Computed properties of CaIrCuZn (R3m)

CaIrCuZn was modelled from SrIrCuZn (R3m) by replacing Sr by Ca.

PBEsol: plane-wave DFT (our DFT code), gave the structure
HSE06: hybrid DFT (our DFT code), relaxed for itself
MACE-MPA-0: machine-learned potential, relaxed for itself
r2SCAN: meta-GGA DFT (our DFT code), relaxed for itself

Computing times, on virtual CPUs of a shared AMD EPYC server
Method | k-points | One run
PBEsol (our DFT code) | 10×10×10 | 39 s on 1 CPU
r2SCAN (our DFT code) | 10×10×10 | 41 s on 1 CPU
v2-sregTM (VASP) | 10×10×10 | not given
HSE06 (our DFT code) | 8×8×8 | 50 s on 4 CPUs
MACE-MPA-0 | n/a | under 1 s on 1 CPU
One run is the wall time to compute the 4-atom cell from scratch, at fixed geometry with those k-points, plus any analysis of its bands, orbitals and charges, which differs between methods.

The Fermi velocity is from interpolated bands, which at times puts it 10 to 20% too low. HSE06 tends to make a metal's bands too wide and its moments too large, so a GGA is often nearer to measurement. The density of states is a broadened average over interpolated bands, and can be 20% or more from the value at the Fermi level itself.

Trigonal, R3m (No. 160, hexagonal axes), with a = 4.275 Å, c = 14.486 Å
Cu 3a (0, 0, 0.8115)
Zn 3a (0, 0, 0.5099)
Ca 3a (0, 0, 0.0009)
Ir 3a (0, 0, 0.1944)

Property | Method and value
Formation energy (eV/atom) | PBEsol gives −0.167, HSE06 gives −0.224, MACE-MPA-0 gives −0.228, r2SCAN gives −0.256
Volume per atom (Å³) | PBEsol gives 19.11, HSE06 gives 19.71, MACE-MPA-0 gives 20.14, r2SCAN gives 19.52
Bulk modulus (GPa) | PBEsol gives 70, MACE-MPA-0 gives 63, r2SCAN gives 73
Density of states at E_F (states/eV per atom) | PBEsol gives 0.43, HSE06 gives 0.34, r2SCAN gives 0.41
Shear modulus (GPa) | PBEsol gives 32, MACE-MPA-0 gives 30, r2SCAN gives 31
Debye temperature from elasticity (K) | PBEsol gives 251, MACE-MPA-0 gives 247, r2SCAN gives 249
Highest phonon at Γ (cm⁻¹) | PBEsol gives 251, HSE06 gives 236, MACE-MPA-0 gives 223, r2SCAN gives 246
Mean Fermi velocity (10⁵ m/s) | PBEsol gives 5.2, HSE06 gives 6.4, r2SCAN gives 5.5

It has no band gap in PBEsol. It has none in HSE06 either.

At 0 K, PBEsol finds no imaginary vibration at the zone centre.